Crystal record: HfMoTi2N4 (Pmm2)

This crystal was modelled from HfZrTi2N4 (Pmm2; itself made from ZrN by substitution) by replacing Zr by Mo.

Method
r2SCAN: meta-GGA DFT (our DFT code), gave the structure
HSE06: hybrid DFT (our DFT code), relaxed for itself

Computing times, on virtual CPUs of a shared AMD EPYC server
Method | k-points | One run
r2SCAN (our DFT code) | 12×7×7 | 88 s on 1 CPU
r2SCAN+D3(BJ)+SOC (our DFT code) | 12×7×7 | 2.1 min on 2 CPUs
OFR2 (VASP) | 12×7×7 | not given
HSE06 (our DFT code) | 10×6×6 | 86 s on 4 CPUs
One run is the wall time to compute the 8-atom cell from scratch, at fixed geometry with those k-points, plus any analysis of its bands, orbitals and charges, which differs between methods.

The resistivity is only the part that phonons cause in a perfect, ordered crystal, by the Boltzmann equation with harmonic phonons and no thermal expansion. In tests, half of 74 compounds measured 1.1 to 2 times r2SCAN's value, or 1.2 to 2.1 times PBEsol's, in part from their defects. A quarter measured more, carbides often several times as much, and a few about a third less than was computed. Spin-orbit coupling is left out, and can matter with Hf: in tests with Ta, W, Re, Ir and Pt, leaving it out put the resistivity 4 to 36% low. The mean over directions is the inverse of the mean conductivity, and is near a polycrystal's value. HSE06 tends to make a metal's bands too wide and its moments too large, so a GGA is often nearer to measurement.

Properties
Property | Method and value
Formation energy (eV/atom) | r2SCAN gives −1.479, HSE06 gives −1.369
Volume per atom (Å³) | r2SCAN gives 10.13, HSE06 gives 10.00
Resistivity from phonons at 300 K (mean over directions), in μΩ cm | r2SCAN gives 54.6

It has no band gap in r2SCAN, and the states at the Fermi level are mainly Ti d. It has none in HSE06 either. PBEsol in our DFT code disagrees on the resistivity from phonons at 300 K (mean over directions), giving 35.0 μΩ cm.

Stability
At 0 K, r2SCAN finds no imaginary vibration in a supercell of 128 atoms.

Structure
data_HfMoTi2N4
_symmetry_space_group_name_H-M 'Pmm2'
_symmetry_Int_Tables_number 25
_cell_length_a 2.959
_cell_length_b 5.348
_cell_length_c 5.121
_cell_angle_alpha 90
_cell_angle_beta 90
_cell_angle_gamma 90
loop_
_atom_site_label
_atom_site_fract_x
_atom_site_fract_y
_atom_site_fract_z
N1 0 0.2452 0.0068
N2 0.5 0.2426 0.4949
Ti1 0.5 0 0.8352
Ti2 0 0 0.3317
Mo1 0.5 0.5 0.1633
Hf1 0 0.5 0.6662